Relaxed structures: RuNbO4

Shear strain was applied to RuNbO4 between [100] and [001]. The strain is the decrease of the right angle between them, in hundredths of a radian. Indices refer to the conventional cell of the ordered crystal (Cmmm). On the tetragonal axes of the simpler crystal in which Nb and Ru aren't told apart, [001] is of the type <001> and [100] is of the type <110>. Only the atoms relaxed in the strained cells.

RuNbO4 (Cmmm), +2.25% shear strain between [100] and [001], spin-polarized, relaxed in PBE (VASP):
{"group": "C2/m", "cell": {"a": 6.697, "b": 6.735, "c": 3.048, "beta": 91.29}, "sites": [["Nb", "2a", 0, 0, 0], ["O", "4h", 0, 0.1962, 0.5], ["O", "4i", 0.2006, 0.5, 0.0055], ["Ru", "2d", 0, 0.5, 0.5]]}

RuNbO4 (Cmmm), +4.5% shear strain between [100] and [001], spin-polarized, relaxed in PBE (VASP):
{"group": "C2/m", "cell": {"a": 6.699, "b": 6.735, "c": 3.048, "beta": 92.58}, "sites": [["Nb", "2a", 0, 0, 0], ["O", "4h", 0, 0.1962, 0.5], ["O", "4i", 0.2006, 0.5, 0.0111], ["Ru", "2d", 0, 0.5, 0.5]]}

RuNbO4 (Cmmm), +6.75% shear strain between [100] and [001], spin-polarized, relaxed in PBE (VASP):
{"group": "C2/m", "cell": {"a": 6.701, "b": 6.735, "c": 3.049, "beta": 93.87}, "sites": [["Nb", "2a", 0, 0, 0], ["O", "4h", 0, 0.1963, 0.5], ["O", "4i", 0.2007, 0.5, 0.0166], ["Ru", "2d", 0, 0.5, 0.5]]}
